Relaxed structures: Ca2ZrPbO6

One point defect at a time was put into Ca2ZrPbO6: Pb-on-Ca antisite (site 1 of 2); Pb interstitial. The perfect cell has 40 atoms. Its lattice was held, and the atoms relaxed.

A neutral Pb-on-Ca antisite (site 1 of 2) in Ca2ZrPbO6 (R3), 40-atom cell, relaxed in HSE06:
{"group": "R3", "cell": {"a": 11.379, "c": 14.527}, "sites": [["Ca", "3a", 0, 0, 0.501], ["Ca", "9b", 0.0013, 0.5026, 0.5022], ["Ca", "9b", 0.1651, 0.8312, 0.3356], ["O", "9b", 0.0344, 0.1723, 0.2104], ["O", "9b", 0.0362, 0.3568, 0.71], ["O", "9b", 0.0363, 0.8595, 0.71], ["O", "9b", 0.0372, 0.6722, 0.2114], ["O", "9b", 0.1274, 0.6783, 0.7093], ["O", "9b", 0.14, 0.4672, 0.2123], ["O", "9b", 0.1529, 0.1293, 0.3753], ["O", "9b", 0.1636, 0.0306, 0.8783], ["Pb", "3a", 0, 0, 0.0139], ["Pb", "3a", 0, 0, 0.781], ["Pb", "9b", 0.1669, 0.3367, 0.1134], ["Zr", "3a", 0, 0, 0.2786], ["Zr", "9b", 0.0028, 0.5014, 0.2797]]}

A neutral Pb-on-Ca antisite (site 1 of 2) in Ca2ZrPbO6 (R3), 40-atom cell, relaxed in PBEsol:
{"group": "R3", "cell": {"a": 11.368, "c": 14.528}, "sites": [["Ca", "3a", 0, 0, 0.4999], ["Ca", "9b", 0.0015, 0.5029, 0.5015], ["Ca", "9b", 0.1651, 0.8312, 0.3343], ["O", "9b", 0.0323, 0.1725, 0.2111], ["O", "9b", 0.0352, 0.3533, 0.7103], ["O", "9b", 0.0353, 0.856, 0.7104], ["O", "9b", 0.0355, 0.6726, 0.2121], ["O", "9b", 0.1301, 0.6803, 0.7096], ["O", "9b", 0.1426, 0.4694, 0.2134], ["O", "9b", 0.1507, 0.1304, 0.3753], ["O", "9b", 0.1638, 0.0287, 0.879], ["Pb", "3a", 0, 0, 0.0135], ["Pb", "3a", 0, 0, 0.7804], ["Pb", "9b", 0.1667, 0.337, 0.1127], ["Zr", "3a", 0, 0, 0.2778], ["Zr", "9b", 0.0028, 0.5014, 0.2792]]}

A neutral Pb-on-Ca antisite (site 1 of 2) in Ca2ZrPbO6 (R3), 40-atom cell, relaxed in r2SCAN:
{"group": "R3", "cell": {"a": 11.408, "c": 14.545}, "sites": [["Ca", "3a", 0, 0, 0.5009], ["Ca", "9b", 0.0015, 0.5028, 0.5023], ["Ca", "9b", 0.1651, 0.8312, 0.3354], ["O", "9b", 0.0333, 0.1725, 0.2106], ["O", "9b", 0.0357, 0.3551, 0.7101], ["O", "9b", 0.0357, 0.8578, 0.7101], ["O", "9b", 0.0364, 0.6725, 0.2115], ["O", "9b", 0.1286, 0.6791, 0.7093], ["O", "9b", 0.1413, 0.4683, 0.2127], ["O", "9b", 0.152, 0.1299, 0.3753], ["O", "9b", 0.1637, 0.0297, 0.8784], ["Pb", "3a", 0, 0, 0.0146], ["Pb", "3a", 0, 0, 0.7807], ["Pb", "9b", 0.1668, 0.3368, 0.113], ["Zr", "3a", 0, 0, 0.2782], ["Zr", "9b", 0.0028, 0.5014, 0.2793]]}

A neutral Pb interstitial in Ca2ZrPbO6 (R3), 40-atom cell, relaxed in HSE06:
{"group": "R3", "cell": {"a": 11.379, "c": 14.527}, "sites": [["Ca", "3a", 0, 0, 0.0389], ["Ca", "3a", 0, 0, 0.4663], ["Ca", "9b", 0.0079, 0.5095, 0.9936], ["Ca", "9b", 0.1614, 0.8256, 0.8343], ["O", "9b", 0.0241, 0.3347, 0.7173], ["O", "9b", 0.0324, 0.8323, 0.7105], ["O", "9b", 0.0342, 0.1679, 0.1982], ["O", "9b", 0.0389, 0.6674, 0.2043], ["O", "9b", 0.1396, 0.6744, 0.71], ["O", "9b", 0.1402, 0.4676, 0.2078], ["O", "9b", 0.1592, 0.1239, 0.3592], ["O", "9b", 0.1594, 0.0007, 0.9124], ["Pb", "3a", 0, 0, 0.6499], ["Pb", "3a", 0, 0, 0.8338], ["Pb", "9b", 0.1617, 0.3357, 0.1057], ["Zr", "3a", 0, 0, 0.2648], ["Zr", "9b", 0.0003, 0.5006, 0.2818]]}

A neutral Pb interstitial in Ca2ZrPbO6 (R3), 40-atom cell, relaxed in PBEsol:
{"group": "R3", "cell": {"a": 11.368, "c": 14.528}, "sites": [["Ca", "3a", 0, 0, 0.0379], ["Ca", "3a", 0, 0, 0.4647], ["Ca", "9b", 0.0068, 0.5095, 0.9922], ["Ca", "9b", 0.1605, 0.8253, 0.8343], ["O", "9b", 0.0021, 0.162, 0.9148], ["O", "9b", 0.0036, 0.3596, 0.3849], ["O", "9b", 0.0315, 0.8322, 0.7119], ["O", "9b", 0.0325, 0.1685, 0.1981], ["O", "9b", 0.0383, 0.6673, 0.2051], ["O", "9b", 0.1421, 0.6773, 0.7103], ["O", "9b", 0.1431, 0.4707, 0.2081], ["O", "9b", 0.1578, 0.1253, 0.3579], ["Pb", "3a", 0, 0, 0.6479], ["Pb", "3a", 0, 0, 0.8336], ["Pb", "9b", 0.1612, 0.3357, 0.1043], ["Zr", "3a", 0, 0, 0.2635], ["Zr", "9b", 0.0006, 0.5003, 0.2818]]}

A neutral Pb interstitial in Ca2ZrPbO6 (R3), 40-atom cell, relaxed in r2SCAN:
{"group": "R3", "cell": {"a": 11.408, "c": 14.545}, "sites": [["Ca", "3a", 0, 0, 0.0391], ["Ca", "3a", 0, 0, 0.4657], ["Ca", "9b", 0.0075, 0.5098, 0.9931], ["Ca", "9b", 0.1607, 0.8251, 0.8347], ["O", "9b", 0.001, 0.1606, 0.9141], ["O", "9b", 0.0019, 0.3582, 0.3846], ["O", "9b", 0.0317, 0.8323, 0.7114], ["O", "9b", 0.0333, 0.1681, 0.1976], ["O", "9b", 0.0388, 0.6673, 0.2045], ["O", "9b", 0.1406, 0.6758, 0.7101], ["O", "9b", 0.1417, 0.4692, 0.2076], ["O", "9b", 0.1588, 0.1245, 0.3581], ["Pb", "3a", 0, 0, 0.6493], ["Pb", "3a", 0, 0, 0.8342], ["Pb", "9b", 0.1612, 0.3356, 0.1047], ["Zr", "3a", 0, 0, 0.2639], ["Zr", "9b", 0.0006, 0.5004, 0.2817]]}
